Crystal record: ScMnBO4 (Pmc21)

The starting structure is that of ScNiBO4 (Pmc21), with Ni replaced by Mn.

Method
VASP relaxed the atoms and the lattice in PBE+U, with PBE PAW potentials (B, O, Sc_sv, Mn_pv), a 520 eV cutoff, Gaussian smearing of 0.05 eV, U = 3.9 eV on Mn d and 7×3×3 k-points along the computed cell's own vectors. r2SCAN was run once at that geometry, with no U, from the same starting spins. The spins are collinear and spin–orbit coupling is left out, so no moment has an orbital part. An atom's moment is the part within a sphere round it, so the atoms' moments needn't add up to the cell's. In a test, such moments on V to Ni lay typically 0.2 to 0.4 μB from measured ordered moments. In a test, a search of spin orders like the one below ended with antiparallel spins for three in four known antiferromagnets, and with parallel ones for seven in eight ferromagnets.

Computing times, on virtual CPUs of a shared server
Method | k-points | Work | Runs | Total CPU time
PBE+U (VASP) | 7×3×3 | 1 cell of 28 atoms, relaxed | 6 | 2.9 h
r2SCAN (VASP) | 7×3×3 | 1 cell of 28 atoms, fixed geometry | 1 | 61 min
A total includes any relaxation, mostly from another method's geometry, and further runs for band edges, spin states, other properties or references, whose cells and meshes can differ.

The PBE+U formation energy is against the pure elements, each relaxed by the same method but with no U on Mn. It includes the fitted corrections of Wang et al. (2021) that the Materials Project uses: −0.687 eV for each O and −1.668 eV for each Mn. In a test on known compounds, such values lay typically 0.05 eV per atom from measured enthalpies, and over 0.18 in one case of ten. It doesn't show whether the crystal is stable against other compounds.

Structure
The crystal is orthorhombic (Pmc21). Its 28-atom cell in extended XYZ format, in Å:
28
Lattice="3.3208 0 0 0 9.6768 0 0 0 9.7101" pbc="T T T"
B 0 6.031 1.716
B 0 3.646 6.571
B 1.66 8.432 8.057
B 1.66 1.245 3.202
O 0 4.862 2.498
O 0 4.815 7.353
O 1.66 9.612 7.294
O 1.66 0.065 2.439
O 0 7.28 2.289
O 0 2.397 7.144
O 1.66 7.169 7.439
O 1.66 2.508 2.584
O 0 1.273 9.679
O 0 8.403 4.824
O 1.66 3.564 9.496
O 1.66 6.113 4.641
O 0 5.894 0.324
O 0 3.783 5.179
O 1.66 8.496 9.426
O 1.66 1.181 4.571
Sc 1.66 1.679 8.585
Sc 1.66 7.997 3.73
Sc 1.66 5.4 8.789
Sc 1.66 4.276 3.934
Mn 0 3.058 1.144
Mn 0 6.619 5.999
Mn 0 9.091 0.942
Mn 0 0.586 5.797

Spin moments in μB, in the same order of atoms:
PBE+U: 0.00 0.00 −0.01 0.01 0.01 −0.01 0.03 −0.03 −0.01 0.01 −0.03 0.03 0.01 −0.01 0.04 −0.04 0.00 0.00 −0.04 0.04 −0.01 0.01 0.02 −0.02 4.62 −4.62 −4.62 4.62
r2SCAN: 0.00 0.00 −0.01 0.01 0.02 −0.02 0.04 −0.04 −0.02 0.02 −0.05 0.05 0.01 −0.01 0.06 −0.06 0.00 0.00 −0.06 0.06 −0.01 0.01 0.02 −0.02 4.54 −4.54 −4.55 4.55

Results
Property | Method and value
Net spin moment of the 28-atom cell | PBE+U gives 0.00 μB, r2SCAN gives 0.00 μB
Formation energy | PBE+U gives −3.035 eV/atom
Volume | PBE+U gives 11.14 Å³ per atom

In PBE+U the state given has antiparallel spins that cancel, and a gap at the computed k-points. Its spins started with sizes of 5 μB on Mn. The crystal was first relaxed from a start with parallel spins, and two other patterns of signs were then tried at that geometry. The lower lay 8 meV per atom of Mn below the first state, so it was relaxed in its turn and is the one given. The first had parallel spins, with a net moment of 20.00 μB for this cell. So small a difference leaves the true order open. The relaxation kept the symmetry of the atoms and their starting spins. Any distortions of under 0.02 Å were then averaged out.